Crystal record: Fe3NiAs2 (Pmc21)

The starting structure is that of Fe3NiP2 (Pmc21), with P replaced by As.

VASP relaxed the atoms and the lattice in PBE, with PBE PAW potentials (Fe_pv, Ni_pv, As), a 520 eV cutoff, Gaussian smearing of 0.1 eV and 7×4×5 k-points along the computed cell's own vectors. The spins are collinear and spin–orbit coupling is left out, so no moment has an orbital part. An atom's moment is the part within a sphere round it, so the atoms' moments needn't add up to the cell's. In a test, such moments on V to Ni lay typically 0.2 to 0.4 μB from measured ordered moments. In a test, a search of spin orders like the one below ended with antiparallel spins for three in four known antiferromagnets, and with parallel ones for seven in eight ferromagnets.

Computing times, on virtual CPUs of a shared server
Method | k-points | Work | Runs | Total CPU time
PBE (VASP) | 7×4×5 | 1 cell of 12 atoms, relaxed | 7 | 9.6 h
A total includes any relaxation, mostly from another method's geometry, and further runs for band edges, spin states, other properties or references, whose cells and meshes can differ.

The PBE formation energy is against the pure elements, each relaxed by the same method, and has no fitted corrections. In a test on known compounds, such values lay typically 0.05 eV per atom from measured enthalpies, and over 0.18 in one case of ten. It doesn't show whether the crystal is stable against other compounds.

Net spin moment of the 12-atom cell: PBE gives 8.16 μB
Formation energy: PBE gives −0.073 eV/atom
Volume: PBE gives 12.56 Å³ per atom

In PBE the state given has parallel spins, and no gap or one of under 0.1 eV. Its spins started with sizes of 3 μB on Fe and 1.5 μB on Ni. The crystal was first relaxed from a start with parallel spins, and two other patterns of signs were then tried at that geometry. The first state is the one given. The nearest other had antiparallel spins that cancel, and lay 2 meV per atom of Fe above it. So small a difference leaves the true order open. The relaxation kept the symmetry of the atoms and their starting spins. Any distortions of under 0.02 Å were then averaged out.

The crystal is orthorhombic (Pmc21). Its 12-atom cell in POSCAR format:
Fe3NiAs2
1.0
3.6848 0 0
0 6.8349 0
0 0 5.9843
Fe Ni As
6 2 4
Direct
0 0.5826 0.9713
0 0.4174 0.4713
0.5 0.3133 0.1446
0.5 0.6867 0.6446
0 0.1898 0.856
0 0.8102 0.356
0.5 0.9201 0.0276
0.5 0.0799 0.5276
0.5 0.6278 0.2601
0.5 0.3722 0.7601
0 0.8743 0.7405
0 0.1257 0.2405

Spin moments in μB, in the same order of atoms:
PBE: 2.31 2.31 0.83 0.83 0.92 0.92 0.21 0.21 −0.05 −0.05 −0.05 −0.05